Zr9CoNi6Tl14 (Fm-3m)

The starting structure is that of Zr9Co7In14 (Fm-3m), with the Co on one of its sites replaced by Ni, and In replaced by Tl.

Method
VASP relaxed the atoms and the lattice in PBE, with PBE PAW potentials (Co, Ni_pv, Zr_sv, Tl_d), a 520 eV cutoff, Gaussian smearing of 0.1 eV and 4×4×4 k-points along the computed cell's own vectors. The spins are collinear and spin–orbit coupling is left out, so no moment has an orbital part. An atom's moment is the part within a sphere round it, so the atoms' moments needn't add up to the cell's. In a test, such moments on V to Ni lay typically 0.2 to 0.4 μB from measured ordered moments.

Computing times, on virtual CPUs of a shared Intel Xeon server
Method | k-points | Work | Runs | Total CPU time
PBE (VASP) | 4×4×4 | 1 cell of 30 atoms, relaxed | 2 | 4.5 h
A total includes any relaxation, mostly from another method's geometry, and further runs for band edges, spin states, other properties or references, whose cells and meshes can differ.

A machine-learned potential finds that the relaxed structure, once disturbed, distorts and gains about 8 meV per atom or more. The PBE formation energy is against the pure elements, each relaxed by the same method, and has no fitted corrections. In a test on known compounds, such values lay typically 0.05 eV per atom from measured enthalpies, and over 0.18 in one case of ten. It doesn't show whether the crystal is stable against other compounds.

Structure
The crystal is cubic, Fm-3m (No. 225), with a = 13.610 Å. These and the sites are of the conventional cell, and the computed one has 30 atoms.

Element | Site | Position | Spin moment in PBE (μB)
Co | 4a | 0, 0, 0 | 1.62
Ni | 24e | 0, 0, 0.2185 | −0.01
Zr | 32f | 0.1211, 0.1211, 0.1211 | 0.00
Zr | 4b | 0, 0, 1/2 | −0.09
Tl | 48i | 0, 0.1712, 0.3288 | 0.00
Tl | 8c | 1/4, 1/4, 1/4 | 0.00

Results
Net spin moment of the 30-atom cell: PBE gives 1.45 μB
Formation energy: PBE gives −0.073 eV/atom
Volume: PBE gives 21.01 Å³ per atom

In PBE the state given has parallel spins, and no gap or one of under 0.1 eV. Its spins started with sizes of 2.5 μB on Co and 1.5 μB on Ni. The crystal was relaxed from a start with parallel spins. No other order was tried, so the true one is left open. The relaxation kept the symmetry of the atoms and their starting spins. Any distortions of under 0.02 Å were then averaged out.